Relaxed structures: CdZnTe2

In strained CdZnTe2, one Zn atom in 7 was replaced by Al, Cu or Ga. All runs used one cell of 28 atoms, in which the atoms and the lattice normal to the strained plane relaxed.

CdZnTe2 (R3m), under -3% of biaxial strain in the (0001) plane ({111} on the underlying cubic axes), relaxed in PBEsol (VASP):
{"group": "R3m", "cell": {"a": 4.289, "c": 22.405}, "sites": [["Cd", "3a", 0, 0, 0.7461], ["Te", "3a", 0, 0, 0.1327], ["Te", "3a", 0, 0, 0.6219], ["Zn", "3a", 0, 0, 0.2493]]}

Al substituting for Zn in CdZnTe2 (R3m), under -3% of biaxial strain in the (0001) plane ({111} on the underlying cubic axes), 1 in 7, relaxed in PBEsol (VASP):
{"group": "R3", "cell": {"a": 11.347, "c": 22.682}, "sites": [["Al", "3a", 0, 0, 0.7509], ["Cd", "3a", 0, 0, 0.2547], ["Cd", "9b", 0.0499, 0.2415, 0.921], ["Cd", "9b", 0.1452, 0.7154, 0.2531], ["Te", "3a", 0, 0, 0.3778], ["Te", "3a", 0, 0, 0.8669], ["Te", "9b", 0.0492, 0.2398, 0.5336], ["Te", "9b", 0.0495, 0.238, 0.044], ["Te", "9b", 0.1415, 0.7149, 0.3774], ["Te", "9b", 0.1424, 0.7127, 0.8672], ["Zn", "9b", 0.0435, 0.2359, 0.4183], ["Zn", "9b", 0.1467, 0.7162, 0.752]]}

Cu substituting for Zn in CdZnTe2 (R3m), under -3% of biaxial strain in the (0001) plane ({111} on the underlying cubic axes), 1 in 7, relaxed in PBEsol (VASP):
{"group": "R3", "cell": {"a": 11.347, "c": 22.373}, "sites": [["Cd", "3a", 0, 0, 0.2538], ["Cd", "9b", 0.045, 0.2323, 0.9211], ["Cd", "9b", 0.1418, 0.7147, 0.2556], ["Cu", "3a", 0, 0, 0.7496], ["Te", "3a", 0, 0, 0.3783], ["Te", "3a", 0, 0, 0.8629], ["Te", "9b", 0.0472, 0.2385, 0.0455], ["Te", "9b", 0.0478, 0.2379, 0.534], ["Te", "9b", 0.1432, 0.7164, 0.8671], ["Te", "9b", 0.1482, 0.7125, 0.3792], ["Zn", "9b", 0.0521, 0.2409, 0.4164], ["Zn", "9b", 0.1396, 0.7141, 0.7496]]}

Ga substituting for Zn in CdZnTe2 (R3m), under -3% of biaxial strain in the (0001) plane ({111} on the underlying cubic axes), 1 in 7, relaxed in PBEsol (VASP):
{"group": "R3", "cell": {"a": 11.347, "c": 22.654}, "sites": [["Cd", "3a", 0, 0, 0.2546], ["Cd", "9b", 0.0495, 0.2411, 0.922], ["Cd", "9b", 0.1431, 0.7158, 0.2525], ["Ga", "3a", 0, 0, 0.7511], ["Te", "3a", 0, 0, 0.378], ["Te", "3a", 0, 0, 0.8702], ["Te", "9b", 0.0492, 0.2398, 0.5341], ["Te", "9b", 0.0494, 0.2389, 0.0448], ["Te", "9b", 0.1386, 0.7161, 0.3759], ["Te", "9b", 0.1441, 0.7149, 0.8667], ["Zn", "9b", 0.045, 0.2361, 0.4184], ["Zn", "9b", 0.1455, 0.716, 0.7511]]}
